Computed properties of Bi4As2Se3 (P-3m1)

The starting structure is a calculated one from the Alexandria database (agm005688651).

HSE06+D3: hybrid DFT (VASP), gave the structure
r2SCAN+D3(BJ): meta-GGA DFT (VASP), relaxed for itself
MACE-MPA-0+D3(BJ): machine-learned potential, relaxed for itself

Computing times, on virtual CPUs of a shared Intel Xeon server
Method | k-points | One run
HSE06+D3 (VASP) | 4×4×1 | 6.7 min on 2 CPUs
r2SCAN+D3(BJ) (VASP) | 8×8×2 | 4.4 min on 1 CPU
r2SCAN+D4 (VASP) | 8×8×2 | 5.4 min on 1 CPU
r2SCANh (VASP) | 4×4×1 | 92 s on 6 CPUs
MACE-MPA-0+D3(BJ) | n/a | under 1 s on 1 CPU
One run is the wall time to compute the 9-atom cell from scratch, at fixed geometry with those k-points, plus any analysis of its bands, orbitals and charges, which differs between methods. Semilocal runs correct the energies, forces and stresses of HSE06+D3 (VASP) for a coarse k-mesh, and a single run's time leaves them out.

Spin-orbit coupling is left out of the properties listed below, though the crystal holds Bi. HSE06+D3 (VASP): In tests on layered crystals, this functional mostly had a layer's own lattice within 1%, but put the layers 2 to 3% too far apart. The HSE06+D3 k-mesh is coarse, which can put its gap about 0.05 eV off.

The crystal is trigonal, P-3m1 (No. 164), with a = 4.156 Å, c = 16.747 Å. Its sites are As 2d (2/3, 1/3, 0.2084); Se 1a (0, 0, 0), 2d (1/3, 2/3, 0.4154); Bi 2c (0, 0, 0.3250), 2d (1/3, 2/3, 0.1147).

Property | Method and value
Band gap (eV) | HSE06+D3 gives 0.74, r2SCAN+D3(BJ) gives 0.51
Formation energy (eV/atom) | r2SCAN+D3(BJ) gives −0.231, MACE-MPA-0+D3(BJ) gives −0.228
Volume per atom (Å³) | HSE06+D3 gives 27.84, r2SCAN+D3(BJ) gives 27.93, MACE-MPA-0+D3(BJ) gives 27.67
Bulk modulus (GPa) | MACE-MPA-0+D3(BJ) gives 43
Harmonic-mean electron mass (m_e) | r2SCAN+D3(BJ) gives 0.109
Harmonic-mean hole mass (m_e) | r2SCAN+D3(BJ) gives 0.25

In HSE06+D3 the gap is direct; the conduction edge is mainly Bi p. Rev-vdW-DF2 in the program VASP disagrees on the band gap, giving 0.08 eV. GAM in the program VASP disagrees on the harmonic-mean hole mass, giving 0.45 m_e.

At 0 K, MACE-MPA-0+D3(BJ) finds no imaginary vibration in a supercell of 36 atoms.